Crystal record: Co4GeSi3 (Pmc21)

Co4GeSi3 was modelled from Ni4GeSi3 (Pmc21; itself made from NiSi by substitution) by replacing Ni by Co.

The geometry is from PBEsol (VASP, 500 eV cutoff) under symmetry constraints. Values from the machine-learned potential SevenNet-0 follow a separate relaxation.

Computing times, on virtual CPUs of a shared server
Method | k-points | One run
PBEsol (VASP) | 9×3×6 | 2.3 min on 4 CPUs
SevenNet-0 | n/a | under 1 s on 1 CPU
One run is the wall time to compute the 16-atom cell from scratch, at fixed geometry with those k-points, plus any analysis of its bands, orbitals and charges, which differs between methods.

The cell's proportions changed by 22% as it relaxed. The density of states is a broadened average over interpolated bands, and can be 20% or more from the value at the Fermi level itself. The properties listed below are for a state with no moment on Co.

Orthorhombic, Pmc21 (No. 26), with a = 2.927 Å, b = 11.979 Å, c = 5.305 Å
Si 2b (1/2, 0.0954, 0.805), 2a (0, 0.6524, 0.189), 2b (1/2, 0.4064, 0.311)
Co 2b (1/2, 0.2277, 0.503), 2a (0, 0.0249, 0.505), 2b (1/2, 0.7193, 0.491), 2a (0, 0.4745, 0.005)
Ge 2a (0, 0.1571, 0.191)

Property | PBEsol | SevenNet-0
Formation energy (eV/atom) | −0.527 | −0.485
Volume per atom (Å³) | 11.63 | 12.08
Bulk modulus (GPa) | n/a | 176
Density of states within 0.4 eV of E_F (states/eV per atom) | 0.58 | n/a

It has no band gap in PBEsol, and the states at the Fermi level are mainly Co d.

At 0 K, SevenNet-0 finds no imaginary vibration in a supercell of 64 atoms.